Computed properties of Hg3Zn2S5 (Cm)

Hg3Zn2S5 was derived from Hg3Zn2Se5 (Cm; itself made from HgSe by substitution) by replacing Se by S.

VASP relaxed the cell in HSE06, with PBE PAW potentials (S, Zn, Hg), a 450 eV cutoff, Gaussian smearing of 0.02 eV, 25% exact exchange screened at 0.2 1/Å, and energies, forces and stresses corrected to twice the k-points along each axis by r2SCAN's change. A copy was also relaxed with r2SCAN (VASP).

Computing times, on virtual CPUs of a shared Intel Xeon server
Method | k-points | One run
HSE06 (VASP) | 3×3×3 | 8 min on 16 CPUs
r2SCAN (VASP) | 6×6×6 | 3.2 min on 16 CPUs
One run is the wall time to compute the 10-atom cell from scratch, at fixed geometry with those k-points, plus any analysis of its bands, orbitals and charges, which differs between methods. Semilocal runs correct the energies, forces and stresses of HSE06 (VASP) for a coarse k-mesh, and a single run's time leaves them out.

Spin-orbit coupling is left out of the properties listed below, though the crystal holds Hg. The formation energy's elemental references include the S8 molecule. The HSE06 k-mesh is coarse, which can put its gap about 0.1 eV off.

data_Hg3Zn2S5
_symmetry_space_group_name_H-M 'Cm'
_symmetry_Int_Tables_number 8
_cell_length_a 13.431
_cell_length_b 4.026
_cell_length_c 9.922
_cell_angle_alpha 90
_cell_angle_beta 119.27
_cell_angle_gamma 90
loop_
_atom_site_label
_atom_site_fract_x
_atom_site_fract_y
_atom_site_fract_z
Zn1 0.0036 0 0.0104
Zn2 0.5959 0 0.3897
S1 0.5913 0 0.1481
S2 0.4109 0 0.3579
S3 0.1855 0 0.5232
S4 0.0045 0 0.774
S5 0.8119 0 0.9513
Hg1 0.7968 0 0.1985
Hg2 0.399 0 0.6073
Hg3 0.2007 0 0.7896

Property | Method and value
Band gap (eV) | HSE06 gives 1.29, r2SCAN gives 0.64
Formation energy (eV/atom) | HSE06 gives −0.492, r2SCAN gives −0.494
Volume per atom (Å³) | HSE06 gives 23.40, r2SCAN gives 23.23

In HSE06 the gap is direct; the valence edge is mainly S p; the conduction edge is mainly Hg s and S s. PBEsol in the program VASP disagrees on the band gap, giving 0.24 eV.

At 0 K, the machine-learned potential PET-OMat-S finds no imaginary vibration in a supercell of 80 atoms.